Sb2WSe6 (Aea2)

Sb2WSe6 was derived from Bi2WO6 (Aea2) by replacing Bi by Sb, then replacing O by Se.

How was it computed?
PBEsol: plane-wave DFT (VASP), gave the structure
PET-OMAD-S: machine-learned potential, relaxed for itself
r2SCAN+rVV10: meta-GGA DFT (VASP), at the PBEsol geometry

Computing times, on virtual CPUs of a shared Intel Xeon server
Method | k-points | One run
PBEsol (VASP) | 5×5×5 | 2.4 min on 8 CPUs
r2SCAN+rVV10 (VASP) | 5×5×5 | 9.1 min on 6 CPUs
PET-OMAD-S | n/a | under 1 s on 1 CPU
One run is the wall time to compute the 18-atom cell from scratch, at fixed geometry with those k-points, plus any analysis of its bands, orbitals and charges, which differs between methods.

A machine-learned potential finds that this structure, once disturbed, distorts and gains at least 109 meV per atom. Spin-orbit coupling is left out of the properties listed below, though the crystal holds W. The density of states is a broadened average over interpolated bands, and can be 20% or more from the value at the Fermi level itself.

Where are the atoms?
data_Sb2WSe6
_symmetry_space_group_name_H-M 'Aea2'
_symmetry_Int_Tables_number 41
_cell_length_a 7.257
_cell_length_b 18.927
_cell_length_c 6.905
_cell_angle_alpha 90
_cell_angle_beta 90
_cell_angle_gamma 90
loop_
_atom_site_label
_atom_site_fract_x
_atom_site_fract_y
_atom_site_fract_z
Se1 0.4387 0.3764 0.0593
Se2 0.2446 0.0233 0.274
Se3 0.2299 0.2292 0.2564
W1 0 0 0.9607
Sb1 0.4045 0.3209 0.4749

What is known of its stability?
At 0 K, PET-OMAD-S finds it unstable, with imaginary vibration at the zone centre (down to 44i cm⁻¹).

What does the calculation predict?
Property | Method and value
Band gap (eV) | PBEsol gives 0.00, r2SCAN+rVV10 gives 0.13
Formation energy (eV/atom) | PBEsol gives −0.056
Volume per atom (Å³) | PBEsol gives 26.34, PET-OMAD-S gives 26.24
Density of states within 0.4 eV of E_F (states/eV per atom) | PBEsol gives 0.26

It has no band gap in PBEsol, and the states at the Fermi level are mainly Se p and W d.